Relaxed structures: CaAgSb

In CaAgSb, a fraction x of the Sb atoms was replaced by Bi. Every composition used one cell of 12 atoms with 4 of these sites, and the atoms and the lattice relaxed.

CaAgSb (Pnma), relaxed in r2SCAN (our DFT code):
{"group": "Pnma", "cell": {"a": 7.709, "b": 4.589, "c": 8.469}, "sites": [["Ag", "4c", 0.1376, 0.25, 0.4368], ["Ca", "4c", 0.0222, 0.25, 0.8069], ["Sb", "4c", 0.2436, 0.75, 0.6156]]}

CaAgSb (Pnma), relaxed in LDA (VASP):
{"group": "Pnma", "cell": {"a": 7.482, "b": 4.511, "c": 8.213}, "sites": [["Ag", "4c", 0.1424, 0.25, 0.4355], ["Ca", "4c", 0.0172, 0.25, 0.8047], ["Sb", "4c", 0.2412, 0.75, 0.6129]]}

CaAgSb (Pnma), relaxed in r2SCAN+D3(BJ)-ATM (our DFT code):
{"group": "Pnma", "cell": {"a": 7.653, "b": 4.566, "c": 8.421}, "sites": [["Ag", "4c", 0.1383, 0.25, 0.4369], ["Ca", "4c", 0.0219, 0.25, 0.807], ["Sb", "4c", 0.2439, 0.75, 0.6157]]}

CaAgSb (Pnma), relaxed in PBEsol0 (our DFT code):
{"group": "Pnma", "cell": {"a": 7.624, "b": 4.546, "c": 8.368}, "sites": [["Ag", "4c", 0.1387, 0.25, 0.4374], ["Ca", "4c", 0.0209, 0.25, 0.8077], ["Sb", "4c", 0.2419, 0.75, 0.6161]]}

CaAgSb (Pnma), relaxed in HSE06 (our DFT code):
{"group": "Pnma", "cell": {"a": 7.723, "b": 4.596, "c": 8.506}, "sites": [["Ag", "4c", 0.1385, 0.25, 0.4373], ["Ca", "4c", 0.0228, 0.25, 0.8083], ["Sb", "4c", 0.2429, 0.75, 0.6166]]}

Ca4Ag4BiSb3 (Pm), relaxed in PBEsol (our DFT code):
{"group": "Pm", "cell": {"a": 7.616, "b": 4.579, "c": 8.38, "beta": 90.18}, "sites": [["Ag", "1a", 0.3588, 0, 0.0644], ["Ag", "1a", 0.8657, 0, 0.4292], ["Ag", "1b", 0.1503, 0.5, 0.5632], ["Ag", "1b", 0.6334, 0.5, 0.9438], ["Bi", "1b", 0.7569, 0.5, 0.6149], ["Ca", "1a", 0.4769, 0, 0.6961], ["Ca", "1a", 0.9821, 0, 0.806], ["Ca", "1b", 0.0177, 0.5, 0.1937], ["Ca", "1b", 0.5175, 0.5, 0.3043], ["Sb", "1a", 0.2421, 0, 0.3849], ["Sb", "1a", 0.7414, 0, 0.1127], ["Sb", "1b", 0.2572, 0.5, 0.8868]]}

Ca4Ag4BiSb3 (Pm), relaxed in r2SCAN+D3(BJ)-ATM (our DFT code):
{"group": "Pm", "cell": {"a": 7.69, "b": 4.584, "c": 8.48, "beta": 90.2}, "sites": [["Ag", "1a", 0.3629, 0, 0.0629], ["Ag", "1a", 0.8706, 0, 0.4312], ["Ag", "1b", 0.1452, 0.5, 0.5616], ["Ag", "1b", 0.6292, 0.5, 0.9451], ["Bi", "1b", 0.7535, 0.5, 0.6174], ["Ca", "1a", 0.473, 0, 0.6942], ["Ca", "1a", 0.9774, 0, 0.8077], ["Ca", "1b", 0.022, 0.5, 0.1921], ["Ca", "1b", 0.522, 0.5, 0.3061], ["Sb", "1a", 0.2457, 0, 0.3823], ["Sb", "1a", 0.7447, 0, 0.1154], ["Sb", "1b", 0.2539, 0.5, 0.8842]]}

Ca4Ag4BiSb3 (Pm), relaxed in PBEsol0 (our DFT code):
{"group": "Pm", "cell": {"a": 7.66, "b": 4.567, "c": 8.42, "beta": 90.18}, "sites": [["Ag", "1a", 0.3617, 0, 0.0628], ["Ag", "1a", 0.8683, 0, 0.4315], ["Ag", "1b", 0.1462, 0.5, 0.5616], ["Ag", "1b", 0.6313, 0.5, 0.9447], ["Bi", "1b", 0.7561, 0.5, 0.6171], ["Ca", "1a", 0.4748, 0, 0.6937], ["Ca", "1a", 0.9792, 0, 0.8082], ["Ca", "1b", 0.0203, 0.5, 0.1917], ["Ca", "1b", 0.5203, 0.5, 0.3065], ["Sb", "1a", 0.2429, 0, 0.3825], ["Sb", "1a", 0.7422, 0, 0.1153], ["Sb", "1b", 0.2566, 0.5, 0.8844]]}

Ca4Ag4BiSb3 (Pm), relaxed in HSE06 (our DFT code):
{"group": "Pm", "cell": {"a": 7.762, "b": 4.616, "c": 8.562, "beta": 90.22}, "sites": [["Ag", "1a", 0.362, 0, 0.0628], ["Ag", "1a", 0.8693, 0, 0.4315], ["Ag", "1b", 0.1456, 0.5, 0.5614], ["Ag", "1b", 0.6311, 0.5, 0.9447], ["Bi", "1b", 0.755, 0.5, 0.6178], ["Ca", "1a", 0.4725, 0, 0.693], ["Ca", "1a", 0.9769, 0, 0.8093], ["Ca", "1b", 0.0224, 0.5, 0.1909], ["Ca", "1b", 0.5224, 0.5, 0.3071], ["Sb", "1a", 0.2442, 0, 0.3816], ["Sb", "1a", 0.7432, 0, 0.1162], ["Sb", "1b", 0.2555, 0.5, 0.8835]]}

Ca2Ag2BiSb (Pmc21), relaxed in PBEsol (our DFT code):
{"group": "Pmc2_1", "cell": {"a": 4.601, "b": 8.441, "c": 7.664}, "sites": [["Ag", "2a", 0, 0.3196, 0.1315], ["Ag", "2b", 0.5, 0.1955, 0.8591], ["Bi", "2b", 0.5, 0.1349, 0.2456], ["Ca", "2a", 0, 0.0554, 0.5241], ["Ca", "2b", 0.5, 0.4449, 0.4829], ["Sb", "2a", 0, 0.3658, 0.7569]]}

Ca2Ag2BiSb (Pmc21), relaxed in LDA (VASP):
{"group": "Pmc2_1", "cell": {"a": 4.556, "b": 8.322, "c": 7.557}, "sites": [["Ag", "2a", 0, 0.3204, 0.1321], ["Ag", "2b", 0.5, 0.1953, 0.8586], ["Bi", "2b", 0.5, 0.1364, 0.2466], ["Ca", "2a", 0, 0.0533, 0.5226], ["Ca", "2b", 0.5, 0.4466, 0.484], ["Sb", "2a", 0, 0.364, 0.756]]}

Ca2Ag2BiSb (Pmc21), relaxed in r2SCAN+D3(BJ)-ATM (our DFT code):
{"group": "Pmc2_1", "cell": {"a": 4.603, "b": 8.54, "c": 7.724}, "sites": [["Ag", "2a", 0, 0.3181, 0.1275], ["Ag", "2b", 0.5, 0.1969, 0.8639], ["Bi", "2b", 0.5, 0.1325, 0.2489], ["Ca", "2a", 0, 0.0569, 0.5283], ["Ca", "2b", 0.5, 0.4432, 0.478], ["Sb", "2a", 0, 0.368, 0.7533]]}

Ca2Ag2BiSb (Pmc21), relaxed in PBEsol0 (our DFT code):
{"group": "Pmc2_1", "cell": {"a": 4.588, "b": 8.474, "c": 7.693}, "sites": [["Ag", "2a", 0, 0.3181, 0.1302], ["Ag", "2b", 0.5, 0.1962, 0.8616], ["Bi", "2b", 0.5, 0.1331, 0.2459], ["Ca", "2a", 0, 0.0572, 0.5258], ["Ca", "2b", 0.5, 0.443, 0.4802], ["Sb", "2a", 0, 0.3674, 0.7564]]}

Ca2Ag2BiSb (Pmc21), relaxed in HSE06 (our DFT code):
{"group": "Pmc2_1", "cell": {"a": 4.638, "b": 8.621, "c": 7.798}, "sites": [["Ag", "2a", 0, 0.3183, 0.13], ["Ag", "2b", 0.5, 0.1961, 0.8615], ["Bi", "2b", 0.5, 0.1324, 0.2467], ["Ca", "2a", 0, 0.0583, 0.5283], ["Ca", "2b", 0.5, 0.4424, 0.4781], ["Sb", "2a", 0, 0.3684, 0.7555]]}

Ca4Ag4Bi3Sb (Pm), relaxed in PBEsol (our DFT code):
{"group": "Pm", "cell": {"a": 7.705, "b": 4.625, "c": 8.489, "beta": 90.2}, "sites": [["Ag", "1a", 0.3772, 0, 0.0617], ["Ag", "1a", 0.86, 0, 0.431], ["Ag", "1b", 0.1326, 0.5, 0.5612], ["Ag", "1b", 0.6405, 0.5, 0.9452], ["Bi", "1a", 0.2454, 0, 0.3833], ["Bi", "1b", 0.2539, 0.5, 0.8863], ["Bi", "1b", 0.7526, 0.5, 0.6163], ["Ca", "1a", 0.4768, 0, 0.6967], ["Ca", "1a", 0.977, 0, 0.8052], ["Ca", "1b", 0.0166, 0.5, 0.1953], ["Ca", "1b", 0.5219, 0.5, 0.3029], ["Sb", "1a", 0.7455, 0, 0.1148]]}

Ca4Ag4Bi3Sb (Pm), relaxed in r2SCAN+D3(BJ)-ATM (our DFT code):
{"group": "Pm", "cell": {"a": 7.765, "b": 4.62, "c": 8.596, "beta": 90.21}, "sites": [["Ag", "1a", 0.3816, 0, 0.0598], ["Ag", "1a", 0.8655, 0, 0.4333], ["Ag", "1b", 0.1267, 0.5, 0.5588], ["Ag", "1b", 0.6354, 0.5, 0.947], ["Bi", "1a", 0.2495, 0, 0.3805], ["Bi", "1b", 0.2503, 0.5, 0.883], ["Bi", "1b", 0.7488, 0.5, 0.6194], ["Ca", "1a", 0.4715, 0, 0.6945], ["Ca", "1a", 0.9717, 0, 0.8074], ["Ca", "1b", 0.0226, 0.5, 0.1931], ["Ca", "1b", 0.5272, 0.5, 0.3052], ["Sb", "1a", 0.7492, 0, 0.118]]}

Ca4Ag4Bi3Sb (Pm), relaxed in PBEsol0 (our DFT code):
{"group": "Pm", "cell": {"a": 7.733, "b": 4.609, "c": 8.525, "beta": 90.18}, "sites": [["Ag", "1a", 0.3777, 0, 0.0606], ["Ag", "1a", 0.8621, 0, 0.4328], ["Ag", "1b", 0.1311, 0.5, 0.5598], ["Ag", "1b", 0.6381, 0.5, 0.9459], ["Bi", "1a", 0.2457, 0, 0.3814], ["Bi", "1b", 0.2537, 0.5, 0.884], ["Bi", "1b", 0.7527, 0.5, 0.6183], ["Ca", "1a", 0.4745, 0, 0.6943], ["Ca", "1a", 0.9747, 0, 0.8075], ["Ca", "1b", 0.0198, 0.5, 0.1931], ["Ca", "1b", 0.5243, 0.5, 0.3054], ["Sb", "1a", 0.7455, 0, 0.1169]]}

Ca4Ag4Bi3Sb (Pm), relaxed in HSE06 (our DFT code) (doubtful: the k-mesh, or the interpolation on it, may be too coarse):
{"group": "Pm", "cell": {"a": 7.825, "b": 4.663, "c": 8.666, "beta": 90.18}, "sites": [["Ag", "1a", 0.3796, 0, 0.0594], ["Ag", "1a", 0.8633, 0, 0.4338], ["Ag", "1b", 0.1291, 0.5, 0.5585], ["Ag", "1b", 0.6367, 0.5, 0.9474], ["Bi", "1a", 0.2472, 0, 0.3796], ["Bi", "1b", 0.2524, 0.5, 0.8822], ["Bi", "1b", 0.7513, 0.5, 0.6203], ["Ca", "1a", 0.472, 0, 0.6926], ["Ca", "1a", 0.9722, 0, 0.8091], ["Ca", "1b", 0.0223, 0.5, 0.1915], ["Ca", "1b", 0.5268, 0.5, 0.307], ["Sb", "1a", 0.7471, 0, 0.1187]]}

CaAgBi (Pnma), relaxed in PBEsol (our DFT code):
{"group": "Pnma", "cell": {"a": 7.742, "b": 4.651, "c": 8.538}, "sites": [["Ag", "4c", 0.1314, 0.25, 0.439], ["Bi", "4c", 0.2482, 0.75, 0.6153], ["Ca", "4c", 0.022, 0.25, 0.8026]]}

CaAgBi (Pnma), relaxed in r2SCAN+D3(BJ)-ATM (our DFT code):
{"group": "Pnma", "cell": {"a": 7.814, "b": 4.635, "c": 8.654}, "sites": [["Ag", "4c", 0.1264, 0.25, 0.4405], ["Bi", "4c", 0.2484, 0.25, 0.1183], ["Ca", "4c", 0.028, 0.25, 0.805]]}

CaAgBi (Pnma), relaxed in PBEsol0 (our DFT code):
{"group": "Pnma", "cell": {"a": 7.776, "b": 4.629, "c": 8.575}, "sites": [["Ag", "4c", 0.1301, 0.25, 0.4399], ["Bi", "4c", 0.2476, 0.75, 0.6173], ["Ca", "4c", 0.0246, 0.25, 0.8055]]}

CaAgBi (Pnma), relaxed in HSE06 (our DFT code):
{"group": "Pnma", "cell": {"a": 7.883, "b": 4.683, "c": 8.727}, "sites": [["Ag", "4c", 0.1302, 0.25, 0.4396], ["Bi", "4c", 0.2482, 0.75, 0.6181], ["Ca", "4c", 0.0268, 0.25, 0.8063]]}
